Relaxed structures: Ru5Co

One point defect at a time was put into Ru5Co: Co vacancy; Ru vacancy (next to 2 Co and 10 Ru); O interstitial. The perfect cell has 24 atoms. Its lattice was held, and the atoms relaxed.

Ru5Co (R32), relaxed in PBEsol:
{"group": "R32", "cell": {"a": 4.597, "c": 12.604}, "sites": [["Co", "3b", 0, 0, 0.5], ["Ru", "6c", 0, 0, 0.1663], ["Ru", "9d", 0, 0.6624, 0]]}

A neutral Co vacancy in Ru5Co (R32), 24-atom cell, relaxed in PBEsol:
{"group": "R32", "cell": {"a": 9.195, "c": 12.604}, "sites": [["Co", "9e", 0, 0.5001, 0.5], ["Ru", "6c", 0, 0, 0.1666], ["Ru", "9d", 0, 0.1689, 0], ["Ru", "9d", 0, 0.6677, 0], ["Ru", "18f", 0.0008, 0.5005, 0.1663], ["Ru", "18f", 0.0021, 0.1651, 0.6673]]}

A neutral Ru vacancy (next to 2 Co and 10 Ru) in Ru5Co (R32), 24-atom cell, spin-polarized, relaxed in PBEsol:
23
Lattice="-4.5973 2.6543 -4.2012 0 5.3086 4.2012 4.5973 2.6543 -4.2012" pbc="T T T"
Ru -0.048 5.293 -6.279
Ru -1.555 2.677 -4.213
Ru 3.04 2.66 -4.198
Ru -3.812 4.009 -4.184
Ru 0.758 4.012 -4.19
Ru 3.067 5.295 -4.201
Ru 0.733 6.633 -4.218
Ru -1.515 7.973 -4.208
Co 2.301 1.339 -2.117
Ru 0.005 2.659 -2.105
Ru 2.324 3.943 -2.061
Ru -2.261 4.016 -2.124
Co -0.011 5.312 -2.084
Ru -2.278 6.595 -2.14
Ru 2.294 6.63 -2.106
Ru -0.006 7.961 -2.096
Ru 0.749 3.971 0.006
Ru -1.525 5.334 -0.004
Ru -3.82 6.627 0
Ru 0.778 6.615 0
Co -0.001 2.656 2.101
Ru 0.008 5.31 2.106
Co -2.296 6.631 2.101

A neutral O interstitial in Ru5Co (R32), 24-atom cell, relaxed in PBEsol:
25
Lattice="-4.5973 2.6543 -4.2012 0 5.3086 4.2012 4.5973 2.6543 -4.2012" pbc="T T T"
Ru 0.003 5.326 -6.312
Ru -1.55 2.657 -4.175
Ru 3.051 2.666 -4.221
Ru 0.774 4.046 -4.187
Ru -1.513 5.325 -4.19
Ru 0.75 6.656 -4.226
Ru 0.762 9.293 -4.189
O -1.611 8.107 -2.672
Ru 2.274 3.976 -2.163
Ru 2.295 6.673 -2.172
Co -2.303 1.336 -2.108
Ru -0.015 2.677 -2.118
Ru -2.287 3.972 -2.106
Co 0.002 5.34 -2.108
Co 2.188 1.536 -1.991
Ru -2.378 6.501 -2.008
Ru 0.163 7.994 -1.992
Ru 3.125 5.32 -0.334
Ru 0.762 1.362 0.02
Ru -1.508 2.639 -0.019
Ru 0.752 4.005 -0.019
Ru -1.5 5.323 0.01
Ru 0.813 6.623 0.005
Co 0.059 2.675 2.033
Ru 0.015 5.327 2.104
